Crystal record: Mg4RuAg3 (P4/mmm)

Mg4RuAg3 was derived from Sc4RuAg3 (P4/mmm) by replacing Sc by Mg.

How was it computed?
Structure relaxed by r2SCAN in the program VASP. Relaxed separately: PBEsol (VASP) and the machine-learned potential PET-OMat-S.

Computing times, on virtual CPUs of a shared Intel Xeon server
Method | k-points | One run
r2SCAN (VASP) | 11×11×3 | not given
PBEsol (VASP) | 11×11×3 | not given
revTPSS (VASP) | 11×11×3 | not given
PET-OMat-S | n/a | under 1 s on 1 CPU
PBEsol+DMFT (w2dynamics) | 12×12×4 | 7.5 min on 8 CPUs
One run is the wall time to compute the 8-atom cell from scratch, at fixed geometry with those k-points, plus any analysis of its bands, orbitals and charges, which differs between methods. DMFT's k-points and times are for primitive cells, which can have fewer atoms, and one run covers its bands and all the iterations of its loop.

A machine-learned potential finds that this structure, once disturbed, distorts and gains at least 7 meV per atom. The density of states is a broadened average over interpolated bands, and can be 20% or more from the value at the Fermi level itself.

Where are the atoms?
data_Mg4RuAg3
_symmetry_space_group_name_H-M 'P4/mmm'
_symmetry_Int_Tables_number 123
_cell_length_a 3.227
_cell_length_b 3.227
_cell_length_c 13.167
_cell_angle_alpha 90
_cell_angle_beta 90
_cell_angle_gamma 90
loop_
_atom_site_label
_atom_site_fract_x
_atom_site_fract_y
_atom_site_fract_z
Mg1 0 0 0.1091
Mg2 0 0 0.3707
Ru1 0.5 0.5 0
Ag1 0.5 0.5 0.5
Ag2 0.5 0.5 0.2388

What does the calculation predict?
Formation energy (eV/atom): r2SCAN gives −0.114, PBEsol gives −0.115, PET-OMat-S gives −0.135
Volume per atom (Å³): r2SCAN gives 17.14, PBEsol gives 16.91, PET-OMat-S gives 17.74
Bulk modulus (GPa): r2SCAN gives 81, PBEsol gives 83, PET-OMat-S gives 69
Density of states at E_F (states/eV per atom): r2SCAN gives 0.54, PBEsol gives 0.57
Shear modulus (GPa): r2SCAN gives 37, PBEsol gives 33, PET-OMat-S gives 30
Highest phonon at Γ (cm⁻¹): PBEsol gives 306, PET-OMat-S gives 282

It has no band gap in r2SCAN, and the states at the Fermi level are mainly Ru d. Dynamical mean-field theory (PBEsol+DMFT in w2dynamics; U = 4.7 eV and J = 0.62 eV on Ru d) describes the paramagnet at 600 K. Such results depend on U and J. The paramagnet is a Fermi liquid. It has a mass enhancement of 1.2 and no large unscreened d moment.

What is known of its stability?
At 0 K, PBEsol finds no imaginary vibration at the zone centre, though PET-OMat-S finds it unstable, with imaginary vibration in a supercell of 32 atoms (down to 56i cm⁻¹).